Relaxed structures: SnSO4

In SnSO4, every S atom was replaced by Se or Te. Each began in the structure of SnSO4, and the atoms and the lattice relaxed within its symmetry.

SnSO4 (Pnma), relaxed in PBEsol:
{"group": "Pnma", "cell": {"a": 8.678, "b": 5.418, "c": 7.09}, "sites": [["O", "4c", 0.0801, 0.25, 0.5881], ["O", "4c", 0.2019, 0.75, 0.472], ["O", "8d", 0.0949, 0.5252, 0.2071], ["S", "4c", 0.0746, 0.75, 0.3291], ["Sn", "4c", 0.2222, 0.75, 0.7961]]}

SnSeO4 (Pnma), held on the lattice of SnSO4, relaxed in PBEsol:
{"group": "Pnma", "cell": {"a": 8.67, "b": 5.419, "c": 7.088}, "sites": [["O", "4c", 0.1038, 0.25, 0.5751], ["O", "4c", 0.2169, 0.75, 0.4622], ["O", "8d", 0.0804, 0.0004, 0.1853], ["Se", "4c", 0.0648, 0.75, 0.3187], ["Sn", "4c", 0.2248, 0.75, 0.7871]]}
